Relaxed structures: Ba2V2O7

Films of Ba2V2O7 with (110) faces were cut to different thicknesses. Each has the bulk's composition, and bare surfaces. Indices refer to the conventional cell of the ordered crystal (C2/m). The in-plane lattice was held at the bulk's, and all atoms relaxed.

Ba2V2O7 (C2/m), relaxed in HSE06:
{"group": "C2/m", "cell": {"a": 7.953, "b": 10.222, "c": 5.089, "beta": 100.39}, "sites": [["Ba", "4g", 0, 0.2999, 0], ["O", "2c", 0, 0, 0.5], ["O", "4i", 0.1455, 0.5, 0.2946], ["O", "8j", 0.2369, 0.1347, 0.2451], ["V", "4i", 0.2112, 0, 0.4222]]}

Ba2V2O7 (C2/m), relaxed in r2SCAN+rVV10:
{"group": "C2/m", "cell": {"a": 8.011, "b": 9.92, "c": 5.009, "beta": 99.19}, "sites": [["Ba", "4g", 0, 0.2892, 0], ["O", "2c", 0, 0, 0.5], ["O", "4i", 0.1486, 0.5, 0.2675], ["O", "8j", 0.2486, 0.1394, 0.2612], ["V", "4i", 0.2167, 0, 0.4392]]}

The (110) surface of Ba2V2O7 (C2/m), 6.2 Å film, relaxed in HSE06:
11
Lattice="5.0888 -0.0027 0 -0.7146 6.437 0 0 0 17.67" pbc="T T F"
O 2.697 4.948 6.574
O 1.132 2.703 6.784
Ba 4.208 1.01 6.96
V 2.026 3.851 7.616
O 3.237 2.926 8.403
O 1.119 4.804 8.835
O 4.805 0.242 9.267
V 0.213 5.756 10.054
Ba 3.834 2.157 10.71
O 1.822 0.468 10.886
O -0.458 4.66 11.096

The (110) surface of Ba2V2O7 (C2/m), 6.2 Å film, relaxed in PBEsol:
11
Lattice="5.0384 0.0001 0 -0.7041 6.3831 0 0 0 17.67" pbc="T T F"
O 2.687 4.912 6.556
O 1.227 2.565 6.834
Ba 4.104 1.031 6.954
V 2.055 3.812 7.642
O 3.324 2.966 8.444
O 1.111 4.764 8.835
O 4.641 0.18 9.226
V 0.167 5.717 10.028
Ba 3.86 2.115 10.716
O 1.699 0.581 10.836
O -0.465 4.616 11.114

The (110) surface of Ba2V2O7 (C2/m), 6.2 Å film, relaxed in r2SCAN:
11
Lattice="5.0525 0.0086 0 -0.6952 6.418 0 0 0 17.67" pbc="T T F"
O 2.681 4.923 6.537
Ba 4.083 1.04 6.931
O 1.26 2.56 6.858
V 2.07 3.834 7.644
O 3.353 3.021 8.449
O 1.122 4.793 8.835
O 4.639 0.156 9.221
V 0.174 5.752 10.026
Ba 3.909 2.137 10.739
O 1.679 0.608 10.812
O -0.437 4.663 11.133

The (110) surface of Ba2V2O7 (C2/m), 6.2 Å film, relaxed in r2SCAN+rVV10:
11
Lattice="5.0089 0.0248 0 -0.6687 6.3366 0 0 0 17.67" pbc="T T F"
O 2.675 4.873 6.52
Ba 4.051 1.049 6.919
O 1.334 2.474 6.885
V 2.095 3.794 7.653
O 3.404 3.039 8.459
O 1.128 4.738 8.835
O 4.529 0.125 9.211
V 0.16 5.682 10.017
O 1.591 0.665 10.785
Ba 3.882 2.115 10.751
O -0.419 4.603 11.15

The (110) surface of Ba2V2O7 (C2/m), 12.3 Å film, relaxed in HSE06:
22
Lattice="5.0888 -0.0027 0 -0.7146 6.437 0 0 0 23.8445" pbc="T T F"
O 0.96 2.5 6.82
O 2.168 4.982 6.905
Ba 3.966 0.891 7.164
V 1.7 3.649 7.777
O 3.037 2.875 8.462
O 0.647 4.227 9.147
O 0.151 0.42 9.322
V 0.368 5.708 10.13
O 1.785 6.425 10.613
Ba 4.186 2.45 10.801
O -0.409 5.12 11.501
O 1.938 2.855 12.343
Ba 2.431 5.523 13.044
O 4.832 1.548 13.231
V 1.16 2.267 13.715
O 2.092 1.118 14.522
O 0.881 3.748 14.697
O 3.58 5.097 15.383
V -0.171 4.326 16.067
Ba 3.366 0.645 16.681
O 4.45 2.991 16.939
O 0.569 5.476 17.025

The (110) surface of Ba2V2O7 (C2/m), 12.3 Å film, relaxed in PBEsol:
22
Lattice="5.0384 0.0001 0 -0.7041 6.3831 0 0 0 23.8445" pbc="T T F"
O 1.015 2.375 6.869
O 2.135 4.932 6.917
Ba 3.871 0.888 7.21
V 1.695 3.593 7.82
O 3.068 2.88 8.526
O 0.623 4.165 9.179
O 0.136 0.441 9.335
V 0.383 5.67 10.139
O 2.533 0.01 10.583
Ba 4.188 2.432 10.838
O -0.361 5.105 11.559
O 1.878 2.805 12.286
Ba 2.368 5.478 13.007
O 4.727 1.517 13.262
V 1.135 2.24 13.706
O 2.086 1.086 14.509
O 0.895 3.745 14.666
O 3.489 5.03 15.319
V -0.177 4.317 16.025
Ba 3.389 0.639 16.635
O 4.422 2.978 16.928
O 0.503 5.535 16.976

The (110) surface of Ba2V2O7 (C2/m), 12.3 Å film, relaxed in r2SCAN:
22
Lattice="5.0525 0.0086 0 -0.6952 6.418 0 0 0 23.8445" pbc="T T F"
O 1.014 2.378 6.858
O 2.093 4.948 6.886
Ba 3.848 0.878 7.187
V 1.68 3.608 7.799
O 3.06 2.919 8.504
O 0.613 4.176 9.168
O 0.182 0.445 9.309
V 0.418 5.701 10.115
O 1.887 6.398 10.52
Ba 4.202 2.443 10.832
O -0.312 5.178 11.557
O 1.847 2.78 12.288
Ba 2.386 5.523 13.013
O 4.701 1.568 13.324
V 1.117 2.256 13.73
O 2.049 1.094 14.535
O 0.923 3.781 14.677
O 3.528 5.047 15.341
V -0.144 4.349 16.046
Ba 3.435 0.67 16.658
O 4.495 3.018 16.958
O 0.521 5.579 16.986

The (110) surface of Ba2V2O7 (C2/m), 12.3 Å film, relaxed in r2SCAN+rVV10:
22
Lattice="5.0089 0.0248 0 -0.6687 6.3366 0 0 0 23.8445" pbc="T T F"
O 1.035 2.28 6.877
O 2.006 4.886 6.877
Ba 3.801 0.84 7.214
V 1.653 3.542 7.806
O 3.065 2.916 8.502
O 0.597 4.097 9.19
O 0.241 0.48 9.316
V 0.48 5.638 10.117
O 1.987 6.285 10.469
Ba 4.16 2.421 10.841
O -0.225 5.17 11.591
O 1.772 2.694 12.253
Ba 2.396 5.468 13.004
O 4.57 1.604 13.376
V 1.067 2.226 13.727
O 1.975 1.048 14.529
O 0.951 3.767 14.655
O 3.491 4.972 15.343
V -0.106 4.322 16.039
Ba 3.425 0.712 16.631
O 4.551 3.003 16.967
O 0.513 5.584 16.967

The (110) surface of Ba2V2O7 (C2/m), 18.5 Å film, relaxed in HSE06:
33
Lattice="5.0888 -0.0027 0 -0.7146 6.437 0 0 0 30.0191" pbc="T T F"
O 0.828 2.414 6.824
O 2.072 4.868 6.899
Ba 3.949 0.737 7.165
V 1.614 3.535 7.774
O 2.961 2.727 8.405
O 0.625 4.115 9.187
O 0.037 0.257 9.38
V 0.253 5.554 10.208
Ba 3.916 2.305 10.806
O 1.614 6.309 10.802
O 4.487 4.875 11.484
O 1.889 2.892 12.604
O 4.852 1.238 13.036
Ba 2.532 5.439 13.187
V 1.032 2.034 13.771
O 2.041 0.939 14.523
O 0.409 3.172 15.01
O 3.866 5.401 15.497
V -0.214 4.309 16.248
Ba 3.375 0.902 16.832
O 1.055 5.102 16.983
O 4.018 3.449 17.415
O 1.42 1.465 18.535
O 4.293 0.032 19.217
Ba 1.991 4.036 19.213
V 0.565 0.789 19.811
O 0.781 6.087 20.639
O 0.193 2.228 20.832
O 2.946 3.614 21.614
V 4.293 2.806 22.245
Ba 1.958 5.604 22.854
O 3.835 1.473 23.12
O -0.01 3.929 23.195

The (110) surface of Ba2V2O7 (C2/m), 18.5 Å film, relaxed in PBEsol:
33
Lattice="5.0384 0.0001 0 -0.7041 6.3831 0 0 0 30.0191" pbc="T T F"
O 0.908 2.273 6.935
O 2.039 4.821 6.972
Ba 3.859 0.739 7.257
V 1.624 3.476 7.877
O 3.017 2.743 8.525
O 0.614 4.034 9.286
O 0.016 0.255 9.441
V 0.267 5.505 10.276
O 1.65 6.282 10.833
Ba 3.965 2.284 10.889
O 4.485 4.848 11.604
O 1.825 2.817 12.553
O 4.763 1.145 13.104
Ba 2.427 5.352 13.201
V 1.012 1.979 13.787
O 2.062 0.916 14.555
O 0.407 3.146 15.01
O 3.79 5.375 15.464
V -0.199 4.312 16.233
Ba 3.425 0.939 16.818
O 1.089 5.146 16.916
O 4.027 3.474 17.466
O 1.367 1.443 18.415
Ba 1.887 4.007 19.13
O 4.202 0.009 19.186
V 0.546 0.786 19.743
O 0.798 6.036 20.578
O 0.199 2.257 20.733
O 2.835 3.548 21.494
V 4.228 2.815 22.142
Ba 1.993 5.552 22.762
O 3.813 1.47 23.047
O -0.094 4.018 23.084

The (110) surface of Ba2V2O7 (C2/m), 18.5 Å film, relaxed in r2SCAN:
33
Lattice="5.0525 0.0086 0 -0.6952 6.418 0 0 0 30.0191" pbc="T T F"
O 0.881 2.245 6.914
O 1.958 4.81 6.934
Ba 3.817 0.692 7.215
V 1.591 3.457 7.846
O 3.004 2.753 8.475
O 0.599 4.002 9.278
O 0.023 0.204 9.406
V 0.277 5.497 10.25
O 1.674 6.268 10.774
Ba 3.972 2.269 10.864
O -0.528 4.875 11.602
O 1.792 2.787 12.533
O 4.74 1.154 13.136
Ba 2.404 5.353 13.204
V 0.99 1.973 13.789
O 2.037 0.917 14.562
O 0.413 3.164 15.01
O 3.842 5.42 15.457
V -0.164 4.355 16.23
Ba 3.475 0.984 16.815
O 1.139 5.183 16.883
O 4.087 3.55 17.486
O 1.355 1.453 18.418
O 4.205 0.069 19.245
Ba 1.907 4.068 19.156
V 0.55 0.831 19.769
O 0.804 6.124 20.613
O 0.227 2.326 20.741
O 2.875 3.583 21.544
V 4.289 2.879 22.173
Ba 2.062 5.644 22.804
O 3.921 1.527 23.085
O -0.055 4.083 23.105

The (110) surface of Ba2V2O7 (C2/m), 18.5 Å film, relaxed in r2SCAN+rVV10:
33
Lattice="5.0089 0.0248 0 -0.6687 6.3366 0 0 0 30.0191" pbc="T T F"
O 1.811 4.717 6.949
O 0.956 2.062 6.993
Ba 3.763 0.612 7.239
V 1.595 3.347 7.884
O 3.086 2.763 8.441
O 0.011 0.102 9.426
O 0.661 3.831 9.375
V 0.304 5.35 10.298
O 1.689 6.152 10.811
Ba 3.921 2.182 10.874
O -0.502 4.757 11.66
O 1.741 2.689 12.51
O 4.632 1.119 13.173
Ba 2.377 5.223 13.245
V 0.948 1.911 13.79
O 1.99 0.862 14.571
O 0.42 3.126 15.01
O 3.858 5.416 15.448
V -0.108 4.342 16.229
Ba 3.471 1.054 16.774
O 1.216 5.158 16.846
O 4.108 3.588 17.509
O 1.341 1.496 18.359
Ba 1.927 4.095 19.145
O 4.159 0.125 19.208
V 0.535 0.903 19.722
O 0.179 2.422 20.644
O 0.829 6.15 20.593
O 2.762 3.515 21.578
V 4.253 2.93 22.135
Ba 2.086 5.665 22.78
O -0.116 4.19 23.026
O 4.038 1.561 23.07
